Hexagonal TaNbWP3 from first principles

TaNbWP3 was derived from TaNbWN3 (P-6; itself made from TaN by substitution) by replacing N by P.

Structure relaxed by PBE in the program VASP. Relaxed separately: the machine-learned potential PET-MAD-S 1.6.

Computing times, on virtual CPUs of a shared server
Method | k-points | One run
PBE (VASP) | 7×7×11 | 4.1 min on 1 CPU
r2SCAN (VASP) | 7×7×11 | 3.6 min on 4 CPUs
PET-MAD-S 1.6 | n/a | under 1 s on 1 CPU
One run is the wall time to compute the 6-atom cell from scratch, at fixed geometry with those k-points, plus any analysis of its bands, orbitals and charges, which differs between methods.

A machine-learned potential finds that this structure, once disturbed, distorts and gains at least 621 meV per atom. The density of states is a broadened average over interpolated bands, and can be 20% or more from the value at the Fermi level itself. The formation energy's elemental references include orthorhombic P.

Hexagonal, P-6 (No. 174), with a = 6.189 Å, c = 3.182 Å
P 3j (0.0075, 0.3916, 0)
Nb 1f (2/3, 1/3, 1/2)
Ta 1a (0, 0, 0)
W 1d (1/3, 2/3, 1/2)

Formation energy (eV/atom): PBE gives −0.174, PET-MAD-S 1.6 gives −0.177
Volume per atom (Å³): PBE gives 17.59, PET-MAD-S 1.6 gives 17.46
Bulk modulus (GPa): PET-MAD-S 1.6 gives 161
Density of states at E_F (states/eV per atom): PBE gives 0.76

It has no band gap in PBE, and the states at the Fermi level are mainly W d and Nb d.

At 0 K, PET-MAD-S 1.6 finds it unstable, with imaginary vibration in a supercell of 12 atoms (down to 69i cm⁻¹).